Crystal record: RbZnInCl6 (P312)

This crystal was modelled from CsZnInCl6 (P312) by replacing Cs by Rb.

Method
The geometry is from PBEsol (GPAW, 550 eV cutoff) under symmetry constraints. Single-point runs followed with G0W0@r2SCAN (VASP). Values from the machine-learned potential SevenNet-0 follow a separate relaxation.

Computing times, on virtual CPUs of a shared Intel Xeon server
Method | k-points | One run
PBEsol (GPAW) | 5×5×3 | 1.7 min on 2 CPUs
r2SCAN (GPAW) | 5×5×3 | 4.2 min on 4 CPUs
DD-r2SCANH (VASP) | 3×3×2 | not given
HSE06 (VASP) | 4×4×3 | not given
G0W0@r2SCAN (VASP) | 3×3×2 | not given
evGW0@r2SCAN (VASP) | 2×2×2 | not given
G0W0+BSE (VASP) | 4×4×3 | not given
SevenNet-0 | n/a | under 1 s on 1 CPU
One run is the wall time to compute the 9-atom cell from scratch, at fixed geometry with those k-points, plus any analysis of its bands, orbitals and charges, which differs between methods. One run of DD-r2SCANH (VASP) leaves out the run for its permittivity. Semilocal runs correct the energies, forces and stresses of HSE06 (VASP) for a coarse k-mesh, and a single run's time leaves them out. The time of a method with +BSE in its name includes its semilocal bands and screening, but not the run whose gap it borrows.

The G0W0@r2SCAN gap is rough, as its basis and k-mesh aren't fully converged.

Structure
{"space_group": "P312 (No. 149)", "abc_angstrom": [6.433, 6.433, 7.28], "angles": [90, 90, 120], "sites": [["Cl", "6l", 0.0084, 0.3741, 0.3044], ["Zn", "1d", 0.3333, 0.6667, 0.5], ["In", "1f", 0.6667, 0.3333, 0.5], ["Rb", "1a", 0, 0, 0]]}

Rb has 6 Cl at 3.25 Å; Zn has 6 Cl at 2.45 Å; In has 6 Cl at 2.52 Å.

Properties
Property | Method and value
Band gap (eV) | PBEsol gives 3.70, G0W0@r2SCAN gives 6.52
Formation energy (eV/atom) | PBEsol gives −1.394, SevenNet-0 gives −1.414
Volume per atom (Å³) | PBEsol gives 28.99, SevenNet-0 gives 30.79
Bulk modulus (GPa) | PBEsol gives 20, SevenNet-0 gives 15
Harmonic-mean electron mass (m_e) | PBEsol gives 0.650

In PBEsol the gap is nearly direct; the valence edge is mainly Cl p; the conduction edge is mainly In s and Cl p. The self-consistent evGW0@r2SCAN in the program VASP gives a band gap of 6.91 eV. Excitons were added by the Bethe-Salpeter equation (G0W0+BSE, in VASP), on PBEsol bands moved rigidly to the gap of G0W0@r2SCAN. In tests, such excitons' binding energies lay up to 35% above those of published calculations. The ions are held still. In a polar crystal their screening weakens the real binding, at times severalfold if it is well under 1 eV. The equation's k-mesh and limited bands can put its refractive index 5% off, or 10% near the absorption edge. Too narrow a borrowed gap puts the excitons too low by as much, and an index too high. In G0W0+BSE, the lowest direct exciton's binding energy is 1.29 eV, the lowest bright exciton's energy is 5.54 eV and the mean refractive index at 589 nm is 1.75. The binding energy counts from the smallest direct gap, and that exciton is dark or weak.

Stability
At 0 K, PBEsol finds no imaginary vibration at the zone centre.